Relaxed structures: LaIr3Si2

Biaxial strain was applied to LaIr3Si2 in the (0001) plane. Positive strain is tensile. Indices refer to the conventional cell of the ordered crystal (P6/mmm). The atoms and the rest of the lattice relaxed, so that the only stress is the imposed one.

LaIr3Si2 (P6/mmm), -1% biaxial strain in the (0001) plane, relaxed in PBE:
{"group": "P6/mmm", "cell": {"a": 5.6, "c": 3.716}, "sites": [["Ir", "3g", 0, 0.5, 0.5], ["La", "1a", 0, 0, 0], ["Si", "2c", "1/3", "2/3", 0]]}

LaIr3Si2 (P6/mmm), -2% biaxial strain in the (0001) plane, relaxed in PBE:
{"group": "P6/mmm", "cell": {"a": 5.544, "c": 3.744}, "sites": [["Ir", "3g", 0, 0.5, 0.5], ["La", "1a", 0, 0, 0], ["Si", "2c", "1/3", "2/3", 0]]}

LaIr3Si2 (P6/mmm), -3% biaxial strain in the (0001) plane, relaxed in PBE:
{"group": "P6/mmm", "cell": {"a": 5.487, "c": 3.772}, "sites": [["Ir", "3g", 0, 0.5, 0.5], ["La", "1a", 0, 0, 0], ["Si", "2c", "1/3", "2/3", 0]]}

LaIr3Si2 (P6/mmm), -3% biaxial strain in the (0001) plane, other dimensions held, relaxed in PBE:
{"group": "P6/mmm", "cell": {"a": 5.487, "c": 3.69}, "sites": [["Ir", "3g", 0, 0.5, 0.5], ["La", "1a", 0, 0, 0], ["Si", "2c", "1/3", "2/3", 0]]}
